Relaxed structures: HgZnTe2

Films of HgZnTe2 with (100) faces were cut to different thicknesses. Each has the bulk's composition, and bare surfaces. Indices refer to the conventional cell of the ordered crystal (Pna21). On the hexagonal axes of the simpler crystal in which Zn and Hg aren't told apart, (100) is of the type {10-10}. The in-plane lattice was held at the bulk's, and all atoms relaxed.

HgZnTe2 (Pna21), relaxed in HSE06:
{"group": "Pna2_1", "cell": {"a": 7.748, "b": 8.967, "c": 7.365}, "sites": [["Hg", "4a", 0.0868, 0.1244, 0], ["Te", "4a", 0.0725, 0.615, 0.6398], ["Te", "4a", 0.0932, 0.1348, 0.6152], ["Zn", "4a", 0.0799, 0.6256, 0.0023]]}

HgZnTe2 (Pna21), relaxed in PBEsol:
{"group": "Pna2_1", "cell": {"a": 7.658, "b": 8.873, "c": 7.288}, "sites": [["Hg", "4a", 0.0872, 0.1242, 0.9999], ["Te", "4a", 0.0712, 0.6141, 0.641], ["Te", "4a", 0.0941, 0.1358, 0.6141], ["Zn", "4a", 0.0797, 0.6257, 0.0023]]}

The (100) surface of HgZnTe2 (Pna21), 3.8 Å film, relaxed in HSE06:
8
Lattice="8.9672 0 0 0 7.3652 0 0 0 14.4407" pbc="T T F"
Te 1.199 6.349 6.166
Te 5.522 6.166 6.327
Zn 3.384 0.129 7.021
Hg 7.822 0.191 7.064
Zn 5.584 3.812 7.42
Hg 1.146 3.873 7.376
Te 3.446 2.483 8.114
Te 7.768 2.667 8.275

The (100) surface of HgZnTe2 (Pna21), 3.8 Å film, relaxed in PBEsol:
8
Lattice="8.8727 0 0 0 7.2881 0 0 0 14.4407" pbc="T T F"
Te 1.198 6.289 6.152
Te 5.456 6.093 6.315
Zn 3.351 0.129 7.022
Hg 7.739 0.19 7.062
Hg 1.134 3.834 7.379
Zn 5.521 3.773 7.419
Te 3.417 2.449 8.126
Te 7.675 2.645 8.289

The (100) surface of HgZnTe2 (Pna21), 3.8 Å film, relaxed in r2SCAN:
8
Lattice="8.952 0 0 0 7.3566 0 0 0 14.4407" pbc="T T F"
Te 1.206 6.36 6.151
Te 5.506 6.145 6.346
Zn 3.382 0.12 7.016
Hg 7.808 0.196 7.081
Zn 5.57 3.799 7.425
Hg 1.144 3.874 7.359
Te 3.446 2.466 8.095
Te 7.746 2.682 8.289

The (100) surface of HgZnTe2 (Pna21), 7.7 Å film, relaxed in HSE06:
16
Lattice="8.9672 0 0 0 7.3652 0 0 0 18.2699" pbc="T T F"
Te 1.234 6.566 6.256
Te 5.491 6.339 6.353
Hg 1.138 4.017 7.174
Zn 5.584 3.963 7.277
Hg 7.839 7.09 7.667
Zn 3.37 7.16 7.714
Te 3.443 2.562 7.823
Te 7.769 2.704 7.985
Te 3.286 6.387 10.285
Te 7.927 6.244 10.446
Hg 3.355 3.407 10.603
Zn 7.853 3.478 10.556
Zn 1.1 0.28 10.993
Hg 5.622 0.334 11.096
Te 1.008 2.656 11.917
Te 5.718 2.884 12.014

The (100) surface of HgZnTe2 (Pna21), 7.7 Å film, relaxed in PBEsol:
16
Lattice="8.8727 0 0 0 7.2881 0 0 0 18.2699" pbc="T T F"
Te 1.226 6.527 6.291
Te 5.435 6.284 6.393
Hg 1.119 3.988 7.213
Zn 5.522 3.935 7.323
Hg 7.764 7.002 7.744
Zn 3.335 7.07 7.748
Te 3.413 2.511 7.796
Te 7.677 2.662 7.996
Te 3.24 6.306 10.274
Hg 3.327 3.358 10.526
Zn 7.771 3.426 10.521
Te 7.849 6.155 10.474
Zn 1.086 0.291 10.947
Hg 5.556 0.344 11.057
Te 0.999 2.639 11.877
Te 5.663 2.883 11.979

The (100) surface of HgZnTe2 (Pna21), 7.7 Å film, relaxed in r2SCAN:
16
Lattice="8.952 0 0 0 7.3566 0 0 0 18.2699" pbc="T T F"
Te 1.242 6.586 6.268
Te 5.482 6.329 6.381
Hg 1.12 4.034 7.197
Zn 5.575 3.968 7.309
Hg 7.835 7.042 7.725
Zn 3.366 7.149 7.73
Te 3.446 2.547 7.77
Te 7.741 2.698 7.994
Te 3.265 6.377 10.276
Hg 3.359 3.364 10.545
Zn 7.842 3.471 10.54
Te 7.922 6.225 10.5
Zn 1.099 0.29 10.961
Hg 5.596 0.356 11.073
Te 1.007 2.65 11.889
Te 5.718 2.908 12.002

The (100) surface of HgZnTe2 (Pna21), 11.5 Å film, relaxed in HSE06:
24
Lattice="8.9672 0 0 0 7.3652 0 0 0 22.0991" pbc="T T F"
Te 1.235 6.601 6.246
Te 5.483 6.377 6.346
Hg 1.114 4.046 7.134
Zn 5.582 3.991 7.233
Hg 7.836 7.126 7.655
Zn 3.364 7.193 7.716
Te 3.436 2.586 7.755
Te 7.758 2.728 7.961
Te 3.278 6.452 10.288
Hg 3.353 3.607 10.449
Te 7.936 6.285 10.407
Zn 7.85 3.609 10.497
Zn 1.117 7.292 11.602
Te 1.031 2.602 11.692
Hg 5.614 7.29 11.65
Te 5.689 2.769 11.811
Te 1.21 6.41 14.138
Te 5.532 6.269 14.344
Hg 1.131 3.443 14.444
Zn 5.603 3.51 14.383
Zn 3.385 0.309 14.866
Hg 7.853 0.364 14.966
Te 3.484 2.694 15.753
Te 7.733 2.919 15.853

The (100) surface of HgZnTe2 (Pna21), 11.5 Å film, relaxed in PBEsol:
24
Lattice="8.8727 0 0 0 7.2881 0 0 0 22.0991" pbc="T T F"
Te 1.233 6.554 6.296
Te 5.419 6.314 6.398
Hg 1.097 4.015 7.205
Zn 5.52 3.961 7.308
Hg 7.757 7.045 7.718
Te 3.405 2.537 7.768
Zn 3.331 7.109 7.767
Te 7.664 2.688 8.01
Te 3.242 6.395 10.298
Hg 3.319 3.574 10.424
Te 7.855 6.208 10.432
Zn 7.766 3.568 10.505
Zn 1.107 7.212 11.594
Te 1.018 2.564 11.667
Hg 5.553 7.218 11.675
Te 5.63 2.751 11.802
Te 1.209 6.332 14.089
Zn 5.542 3.465 14.332
Te 5.467 6.181 14.331
Hg 1.116 3.401 14.381
Zn 3.353 0.317 14.791
Hg 7.776 0.371 14.894
Te 3.454 2.67 15.701
Te 7.639 2.91 15.803

The (100) surface of HgZnTe2 (Pna21), 11.5 Å film, relaxed in r2SCAN:
24
Lattice="8.952 0 0 0 7.3566 0 0 0 22.0991" pbc="T T F"
Te 1.248 6.615 6.257
Te 5.466 6.36 6.369
Hg 1.098 4.06 7.17
Zn 5.568 3.993 7.272
Te 3.437 2.573 7.734
Hg 7.829 7.087 7.686
Zn 3.362 7.189 7.73
Te 7.726 2.722 7.979
Te 3.266 6.458 10.283
Hg 3.352 3.609 10.428
Te 7.931 6.262 10.437
Zn 7.831 3.602 10.495
Zn 1.121 7.28 11.604
Te 1.021 2.584 11.662
Hg 5.6 7.288 11.671
Te 5.686 2.78 11.816
Te 1.226 6.4 14.12
Hg 1.123 3.408 14.413
Zn 5.59 3.511 14.369
Te 5.515 6.252 14.365
Zn 3.384 0.315 14.827
Hg 7.854 0.382 14.929
Te 3.486 2.682 15.73
Te 7.704 2.936 15.842
